Relaxed structures: Hf3Zr5N8

The amount of Ta in Hf3Zr5N8 was varied, by putting it in place of one Zr atom (site 2 of 5) in cells of 48 and 16 atoms. In each cell the atoms and the lattice relaxed.

Hf3Zr5N8 (P3m1), relaxed in PBEsol:
{"group": "P3m1", "cell": {"a": 3.15, "c": 21.692}, "sites": [["Hf", "1a", 0, 0, 0.1868], ["Hf", "1c", "2/3", "1/3", 0.0626], ["Hf", "1c", "2/3", "1/3", 0.813], ["N", "1b", "1/3", "2/3", 0.0012], ["N", "1b", "1/3", "2/3", 0.1246], ["N", "1b", "1/3", "2/3", 0.248], ["N", "1b", "1/3", "2/3", 0.3741], ["N", "1b", "1/3", "2/3", 0.4999], ["N", "1b", "1/3", "2/3", 0.6257], ["N", "1b", "1/3", "2/3", 0.7517], ["N", "1b", "1/3", "2/3", 0.8748], ["Zr", "1a", 0, 0, 0.4372], ["Zr", "1a", 0, 0, 0.6882], ["Zr", "1a", 0, 0, 0.9378], ["Zr", "1c", "2/3", "1/3", 0.3116], ["Zr", "1c", "2/3", "1/3", 0.5627]]}

Hf3Zr5N8 (P3m1), relaxed in r2SCAN+SOC:
{"group": "P3m1", "cell": {"a": 3.169, "c": 21.862}, "sites": [["Hf", "1a", 0, 0, 0.1867], ["Hf", "1c", "2/3", "1/3", 0.0627], ["Hf", "1c", "2/3", "1/3", 0.8132], ["N", "1b", "1/3", "2/3", 0.0015], ["N", "1b", "1/3", "2/3", 0.1246], ["N", "1b", "1/3", "2/3", 0.2476], ["N", "1b", "1/3", "2/3", 0.374], ["N", "1b", "1/3", "2/3", 0.4999], ["N", "1b", "1/3", "2/3", 0.6257], ["N", "1b", "1/3", "2/3", 0.7521], ["N", "1b", "1/3", "2/3", 0.8747], ["Zr", "1a", 0, 0, 0.4371], ["Zr", "1a", 0, 0, 0.6884], ["Zr", "1a", 0, 0, 0.9379], ["Zr", "1c", "2/3", "1/3", 0.3114], ["Zr", "1c", "2/3", "1/3", 0.5627]]}

Hf3Zr5N8 (P3m1), relaxed in HSE06:
{"group": "P3m1", "cell": {"a": 3.162, "c": 21.73}, "sites": [["Hf", "1a", 0, 0, 0.1871], ["Hf", "1c", "2/3", "1/3", 0.0625], ["Hf", "1c", "2/3", "1/3", 0.8129], ["N", "1b", "1/3", "2/3", 0.001], ["N", "1b", "1/3", "2/3", 0.1247], ["N", "1b", "1/3", "2/3", 0.2484], ["N", "1b", "1/3", "2/3", 0.3744], ["N", "1b", "1/3", "2/3", 0.4999], ["N", "1b", "1/3", "2/3", 0.6254], ["N", "1b", "1/3", "2/3", 0.7514], ["N", "1b", "1/3", "2/3", 0.8747], ["Zr", "1a", 0, 0, 0.4373], ["Zr", "1a", 0, 0, 0.6879], ["Zr", "1a", 0, 0, 0.9378], ["Zr", "1c", "2/3", "1/3", 0.3119], ["Zr", "1c", "2/3", "1/3", 0.5626]]}

Ta substituting for Zr (site 2 of 5) in Hf3Zr5N8 (P3m1), 6.67% Ta, relaxed in r2SCAN:
{"group": "P31m", "cell": {"a": 5.474, "c": 21.857}, "sites": [["Hf", "1a", 0, 0, 0.0634], ["Hf", "1a", 0, 0, 0.8131], ["Hf", "2b", "1/3", "2/3", 0.0631], ["Hf", "2b", "1/3", "2/3", 0.8132], ["Hf", "3c", 0, 0.3344, 0.1869], ["N", "3c", 0, 0.6666, 0.8749], ["N", "3c", 0, 0.6667, 0.752], ["N", "3c", 0, 0.6669, 0.0019], ["N", "3c", 0, 0.6669, 0.6254], ["N", "3c", 0, 0.667, 0.4991], ["N", "3c", 0, 0.6672, 0.1254], ["N", "3c", 0, 0.676, 0.2489], ["N", "3c", 0, 0.676, 0.3725], ["Ta", "1a", 0, 0, 0.3116], ["Zr", "1a", 0, 0, 0.562], ["Zr", "2b", "1/3", "2/3", 0.3113], ["Zr", "2b", "1/3", "2/3", 0.5623], ["Zr", "3c", 0, 0.3334, 0.9381], ["Zr", "3c", 0, 0.3334, 0.6881], ["Zr", "3c", 0, 0.3344, 0.4368]]}

Ta substituting for Zr (site 2 of 5) in Hf3Zr5N8 (P3m1), 6.67% Ta, relaxed in PBEsol:
{"group": "P31m", "cell": {"a": 5.44, "c": 21.686}, "sites": [["Hf", "1a", 0, 0, 0.0633], ["Hf", "1a", 0, 0, 0.8131], ["Hf", "2b", "1/3", "2/3", 0.063], ["Hf", "2b", "1/3", "2/3", 0.8131], ["Hf", "3c", 0, 0.3345, 0.1871], ["N", "3c", 0, 0.6667, 0.875], ["N", "3c", 0, 0.6667, 0.7517], ["N", "3c", 0, 0.6669, 0.6253], ["N", "3c", 0, 0.6669, 0.0017], ["N", "3c", 0, 0.667, 0.4992], ["N", "3c", 0, 0.6671, 0.1254], ["N", "3c", 0, 0.6755, 0.3726], ["N", "3c", 0, 0.6756, 0.2493], ["Ta", "1a", 0, 0, 0.3118], ["Zr", "1a", 0, 0, 0.5621], ["Zr", "2b", "1/3", "2/3", 0.3115], ["Zr", "2b", "1/3", "2/3", 0.5623], ["Zr", "3c", 0, 0.3334, 0.9381], ["Zr", "3c", 0, 0.3334, 0.688], ["Zr", "3c", 0, 0.3344, 0.4368]]}

Ta substituting for Zr (site 2 of 5) in Hf3Zr5N8 (P3m1), 6.67% Ta, relaxed in r2SCAN+SOC:
{"group": "P31m", "cell": {"a": 5.473, "c": 21.853}, "sites": [["Hf", "1a", 0, 0, 0.0634], ["Hf", "1a", 0, 0, 0.8132], ["Hf", "2b", "1/3", "2/3", 0.0631], ["Hf", "2b", "1/3", "2/3", 0.8132], ["Hf", "3c", 0, 0.3344, 0.1869], ["N", "3c", 0, 0.6666, 0.8749], ["N", "3c", 0, 0.6667, 0.7521], ["N", "3c", 0, 0.6669, 0.6254], ["N", "3c", 0, 0.6669, 0.002], ["N", "3c", 0, 0.667, 0.4991], ["N", "3c", 0, 0.6671, 0.1253], ["N", "3c", 0, 0.6759, 0.3725], ["N", "3c", 0, 0.676, 0.2488], ["Ta", "1a", 0, 0, 0.3115], ["Zr", "1a", 0, 0, 0.562], ["Zr", "2b", "1/3", "2/3", 0.3112], ["Zr", "2b", "1/3", "2/3", 0.5623], ["Zr", "3c", 0, 0.3334, 0.9382], ["Zr", "3c", 0, 0.3334, 0.6882], ["Zr", "3c", 0, 0.3344, 0.4368]]}

Ta substituting for Zr (site 2 of 5) in Hf3Zr5N8 (P3m1), 6.67% Ta, relaxed in HSE06:
{"group": "P31m", "cell": {"a": 5.463, "c": 21.71}, "sites": [["Hf", "1a", 0, 0, 0.0632], ["Hf", "1a", 0, 0, 0.8129], ["Hf", "2b", "1/3", "2/3", 0.063], ["Hf", "2b", "1/3", "2/3", 0.8129], ["Hf", "3c", 0, 0.3345, 0.1873], ["N", "3c", 0, 0.6666, 0.8748], ["N", "3c", 0, 0.6666, 0.7514], ["N", "3c", 0, 0.6669, 0.0015], ["N", "3c", 0, 0.667, 0.625], ["N", "3c", 0, 0.667, 0.4991], ["N", "3c", 0, 0.6671, 0.1255], ["N", "3c", 0, 0.6753, 0.2496], ["N", "3c", 0, 0.6753, 0.3731], ["Ta", "1a", 0, 0, 0.312], ["Zr", "1a", 0, 0, 0.5619], ["Zr", "2b", "1/3", "2/3", 0.3118], ["Zr", "2b", "1/3", "2/3", 0.5622], ["Zr", "3c", 0, 0.3334, 0.9379], ["Zr", "3c", 0, 0.3334, 0.6878], ["Zr", "3c", 0, 0.3344, 0.437]]}

Ta substituting for Zr (site 2 of 5) in Hf3Zr5N8 (P3m1), 20% Ta, relaxed in r2SCAN:
16
Lattice="3.1375 0 0 -1.5688 2.7172 0 0 0 21.92" pbc="T T T"
N 0 1.811 0.056
Hf 1.569 0.906 1.401
N 0 1.811 2.759
Hf 0 0 4.076
N 0 1.811 5.502
Ta 1.569 0.906 6.822
N 0 1.811 8.112
Zr 0 0 9.59
N 0 1.811 10.934
Zr 1.569 0.906 12.31
N 0 1.811 13.7
Zr 0 0 15.089
N 0 1.811 16.487
Hf 1.569 0.906 17.826
N 0 1.811 19.176
Zr 0 0 20.56

Ta substituting for Zr (site 2 of 5) in Hf3Zr5N8 (P3m1), 20% Ta, relaxed in PBEsol:
16
Lattice="3.1195 0 0 -1.5597 2.7015 0 0 0 21.7437" pbc="T T T"
N 0 1.801 0.048
Hf 1.56 0.901 1.386
N 0 1.801 2.738
Hf 0 0 4.049
N 0 1.801 5.467
Ta 1.56 0.901 6.771
N 0 1.801 8.049
Zr 0 0 9.511
N 0 1.801 10.844
Zr 1.56 0.901 12.213
N 0 1.801 13.591
Zr 0 0 14.964
N 0 1.801 16.346
Hf 1.56 0.901 17.681
N 0 1.801 19.026
Zr 0 0 20.395

Ta substituting for Zr (site 2 of 5) in Hf3Zr5N8 (P3m1), 20% Ta, relaxed in r2SCAN+SOC:
16
Lattice="3.1367 0 0 -1.5684 2.7165 0 0 0 21.9152" pbc="T T T"
N 0 1.811 0.057
Hf 1.568 0.905 1.4
N 0 1.811 2.758
Hf 0 0 4.074
N 0 1.811 5.499
Ta 1.568 0.905 6.819
N 0 1.811 8.109
Zr 0 0 9.587
N 0 1.811 10.932
Zr 1.568 0.905 12.308
N 0 1.811 13.699
Zr 0 0 15.087
N 0 1.811 16.485
Hf 1.568 0.905 17.823
N 0 1.811 19.172
Zr 0 0 20.557

Ta substituting for Zr (site 2 of 5) in Hf3Zr5N8 (P3m1), 20% Ta, relaxed in HSE06:
16
Lattice="3.1326 0 0 -1.5663 2.7129 0 0 0 21.768" pbc="T T T"
N 0 1.809 0.042
Hf 1.566 0.904 1.387
N 0 1.809 2.736
Hf 0 0 4.047
N 0 1.809 5.471
Ta 1.566 0.904 6.786
N 0 1.809 8.075
Zr 0 0 9.537
N 0 1.809 10.867
Zr 1.566 0.904 12.223
N 0 1.809 13.6
Zr 0 0 14.98
N 0 1.809 16.36
Hf 1.566 0.904 17.697
N 0 1.809 19.042
Zr 0 0 20.41
